Relaxed structures: UAs2

In UAs2, every As atom was replaced by Sb or Bi. Each began in the structure of UAs2, and the atoms and the lattice relaxed within its symmetry.

UAs2 (P4/nmm), spin-polarized, relaxed in rVV10:
{"group": "P4/nmm", "origin": 2, "cell": {"a": 4.016, "c": 8.241}, "sites": [["As", "2a", 0.25, 0.75, 0], ["As", "2c", 0.25, 0.25, 0.6407], ["U", "2c", 0.25, 0.25, 0.2832]]}

UAs2 (P4/nmm), spin-polarized, relaxed in r2SCAN (doubtful):
{"group": "P4/nmm", "origin": 2, "cell": {"a": 3.977, "c": 8.337}, "sites": [["As", "2a", 0.25, 0.75, 0], ["As", "2c", 0.25, 0.25, 0.6384], ["U", "2c", 0.25, 0.25, 0.2826]]}

UAs2 (P4/nmm), spin-polarized, relaxed in HSE06 (doubtful):
{"group": "P4/nmm", "origin": 2, "cell": {"a": 3.97, "c": 8.39}, "sites": [["As", "2a", 0.25, 0.75, 0], ["As", "2c", 0.25, 0.25, 0.6384], ["U", "2c", 0.25, 0.25, 0.2808]]}

UAs2 (P4/nmm), spin-polarized, relaxed in HISS (doubtful):
{"group": "P4/nmm", "origin": 2, "cell": {"a": 3.971, "c": 8.456}, "sites": [["As", "2a", 0.25, 0.75, 0], ["As", "2c", 0.25, 0.25, 0.6357], ["U", "2c", 0.25, 0.25, 0.2786]]}

USb2 (P4/nmm), spin-polarized, not the ground state, relaxed in HSE06:
{"group": "P4/nmm", "origin": 2, "cell": {"a": 4.297, "c": 8.947}, "sites": [["Sb", "2a", 0.25, 0.75, 0], ["Sb", "2c", 0.25, 0.25, 0.6362], ["U", "2c", 0.25, 0.25, 0.2756]]}

UBi2 (P4/nmm), spin-polarized, not the ground state, relaxed in rVV10:
{"group": "P4/nmm", "origin": 2, "cell": {"a": 4.539, "c": 9.129}, "sites": [["Bi", "2a", 0.25, 0.75, 0], ["Bi", "2c", 0.25, 0.25, 0.6445], ["U", "2c", 0.25, 0.25, 0.2841]]}

UBi2 (P4/nmm), spin-polarized, not the ground state, relaxed in r2SCAN:
{"group": "P4/nmm", "origin": 2, "cell": {"a": 4.513, "c": 9.127}, "sites": [["Bi", "2a", 0.25, 0.75, 0], ["Bi", "2c", 0.25, 0.25, 0.6475], ["U", "2c", 0.25, 0.25, 0.285]]}

UBi2 (P4/nmm), spin-polarized, not the ground state, relaxed in HSE06:
{"group": "P4/nmm", "origin": 2, "cell": {"a": 4.448, "c": 9.129}, "sites": [["Bi", "2a", 0.25, 0.75, 0], ["Bi", "2c", 0.25, 0.25, 0.6387], ["U", "2c", 0.25, 0.25, 0.2779]]}

UBi2 (P4/nmm), spin-polarized, not the ground state, relaxed in HISS (doubtful):
{"group": "P4/nmm", "origin": 2, "cell": {"a": 4.617, "c": 8.951}, "sites": [["Bi", "2a", 0.25, 0.75, 0], ["Bi", "2c", 0.25, 0.25, 0.6661], ["U", "2c", 0.25, 0.25, 0.2953]]}
